Relaxed structures: InAl3N4

Biaxial strain was applied to InAl3N4 in the (010) plane. Positive strain is tensile. Indices refer to the conventional cell of the ordered crystal (Pm). The atoms and the rest of the lattice relaxed, so that the only stress is the imposed one.

InAl3N4 (Pm), -2% biaxial strain in the (010) plane, relaxed in r2SCAN (VASP):
{"group": "Pm", "cell": {"a": 5.085, "b": 3.242, "c": 5.479, "beta": 90.31}, "sites": [["Al", "1a", 0.0031, 0, 0.6679], ["Al", "1a", 0.4983, 0, 0.3405], ["Al", "1b", 0.501, 0.5, 0.8255], ["In", "1b", 0.001, 0.5, 0.1647], ["N", "1a", 0.1376, 0, 0.3613], ["N", "1a", 0.6284, 0, 0.6715], ["N", "1b", 0.1302, 0.5, 0.801], ["N", "1b", 0.5804, 0.5, 0.1675]]}

InAl3N4 (Pm), -2% biaxial strain in the (010) plane, relaxed in PBEsol (Quantum ESPRESSO):
{"group": "Pm", "cell": {"a": 5.091, "b": 3.248, "c": 5.479, "beta": 90.34}, "sites": [["Al", "1a", 0.0027, 0, 0.6684], ["Al", "1a", 0.4993, 0, 0.3402], ["Al", "1b", 0.5014, 0.5, 0.8255], ["In", "1b", 0.0003, 0.5, 0.1647], ["N", "1a", 0.1372, 0, 0.3602], ["N", "1a", 0.6281, 0, 0.672], ["N", "1b", 0.1299, 0.5, 0.8012], ["N", "1b", 0.5811, 0.5, 0.1678]]}

InAl3N4 (Pm), -1% biaxial strain in the (010) plane, relaxed in r2SCAN (VASP):
{"group": "Pm", "cell": {"a": 5.137, "b": 3.217, "c": 5.535, "beta": 90.31}, "sites": [["Al", "1a", 0.0026, 0, 0.6672], ["Al", "1a", 0.4972, 0, 0.3408], ["Al", "1b", 0.5003, 0.5, 0.826], ["In", "1b", 0.9997, 0.5, 0.1639], ["N", "1a", 0.1386, 0, 0.3631], ["N", "1a", 0.6292, 0, 0.6697], ["N", "1b", 0.1311, 0.5, 0.8034], ["N", "1b", 0.5814, 0.5, 0.166]]}

InAl3N4 (Pm), -1% biaxial strain in the (010) plane, relaxed in PBEsol (Quantum ESPRESSO):
{"group": "Pm", "cell": {"a": 5.143, "b": 3.222, "c": 5.535, "beta": 90.34}, "sites": [["Al", "1a", 0.0022, 0, 0.6676], ["Al", "1a", 0.4981, 0, 0.3405], ["Al", "1b", 0.5006, 0.5, 0.826], ["In", "1b", 0.999, 0.5, 0.1639], ["N", "1a", 0.1382, 0, 0.3621], ["N", "1a", 0.6289, 0, 0.67], ["N", "1b", 0.1309, 0.5, 0.8038], ["N", "1b", 0.5822, 0.5, 0.1661]]}

InAl3N4 (Pm), +1% biaxial strain in the (010) plane, relaxed in r2SCAN (VASP):
{"group": "Pm", "cell": {"a": 5.241, "b": 3.176, "c": 5.647, "beta": 90.31}, "sites": [["Al", "1a", 0.0023, 0, 0.6658], ["Al", "1a", 0.495, 0, 0.3411], ["Al", "1b", 0.4992, 0.5, 0.8267], ["In", "1b", 0.9974, 0.5, 0.1626], ["N", "1a", 0.1401, 0, 0.3659], ["N", "1a", 0.6303, 0, 0.6669], ["N", "1b", 0.1326, 0.5, 0.8074], ["N", "1b", 0.5831, 0.5, 0.1636]]}

InAl3N4 (Pm), +1% biaxial strain in the (010) plane, relaxed in PBEsol (Quantum ESPRESSO):
{"group": "Pm", "cell": {"a": 5.247, "b": 3.179, "c": 5.646, "beta": 90.34}, "sites": [["Al", "1a", 0.0015, 0, 0.6662], ["Al", "1a", 0.4959, 0, 0.3409], ["Al", "1b", 0.4993, 0.5, 0.8268], ["In", "1b", 0.997, 0.5, 0.1626], ["N", "1a", 0.1398, 0, 0.3651], ["N", "1a", 0.63, 0, 0.6669], ["N", "1b", 0.1324, 0.5, 0.8079], ["N", "1b", 0.5841, 0.5, 0.1635]]}

InAl3N4 (Pm), +2% biaxial strain in the (010) plane, relaxed in r2SCAN (VASP):
{"group": "Pm", "cell": {"a": 5.292, "b": 3.158, "c": 5.702, "beta": 90.31}, "sites": [["Al", "1a", 0.0023, 0, 0.6652], ["Al", "1a", 0.4941, 0, 0.3411], ["Al", "1b", 0.4988, 0.5, 0.8269], ["In", "1b", 0.9966, 0.5, 0.1621], ["N", "1a", 0.1407, 0, 0.3671], ["N", "1a", 0.6306, 0, 0.6659], ["N", "1b", 0.1331, 0.5, 0.809], ["N", "1b", 0.5838, 0.5, 0.1627]]}

InAl3N4 (Pm), +2% biaxial strain in the (010) plane, relaxed in PBEsol (Quantum ESPRESSO):
{"group": "Pm", "cell": {"a": 5.299, "b": 3.161, "c": 5.702, "beta": 90.34}, "sites": [["Al", "1a", 0.0013, 0, 0.6656], ["Al", "1a", 0.495, 0, 0.341], ["Al", "1b", 0.4988, 0.5, 0.8271], ["In", "1b", 0.9961, 0.5, 0.162], ["N", "1a", 0.1405, 0, 0.3663], ["N", "1a", 0.6304, 0, 0.6657], ["N", "1b", 0.1329, 0.5, 0.8097], ["N", "1b", 0.5849, 0.5, 0.1625]]}

InAl3N4 (Pm), +2% biaxial strain in the (010) plane, other dimensions held, relaxed in r2SCAN (VASP):
{"group": "Pm", "cell": {"a": 5.292, "b": 3.195, "c": 5.702, "beta": 90.31}, "sites": [["Al", "1a", 0.0026, 0, 0.6654], ["Al", "1a", 0.4943, 0, 0.3409], ["Al", "1b", 0.499, 0.5, 0.8268], ["In", "1b", 0.9976, 0.5, 0.1628], ["N", "1a", 0.1401, 0, 0.366], ["N", "1a", 0.6302, 0, 0.6666], ["N", "1b", 0.1326, 0.5, 0.8079], ["N", "1b", 0.5836, 0.5, 0.1636]]}

InAl3N4 (Pm), +2% biaxial strain in the (010) plane, other dimensions held, relaxed in PBEsol (Quantum ESPRESSO):
{"group": "Pm", "cell": {"a": 5.299, "b": 3.199, "c": 5.702, "beta": 90.34}, "sites": [["Al", "1a", 0.0017, 0, 0.6659], ["Al", "1a", 0.4953, 0, 0.3407], ["Al", "1b", 0.4991, 0.5, 0.8269], ["In", "1b", 0.9971, 0.5, 0.1628], ["N", "1a", 0.1398, 0, 0.3652], ["N", "1a", 0.6299, 0, 0.6666], ["N", "1b", 0.1323, 0.5, 0.8085], ["N", "1b", 0.5847, 0.5, 0.1635]]}
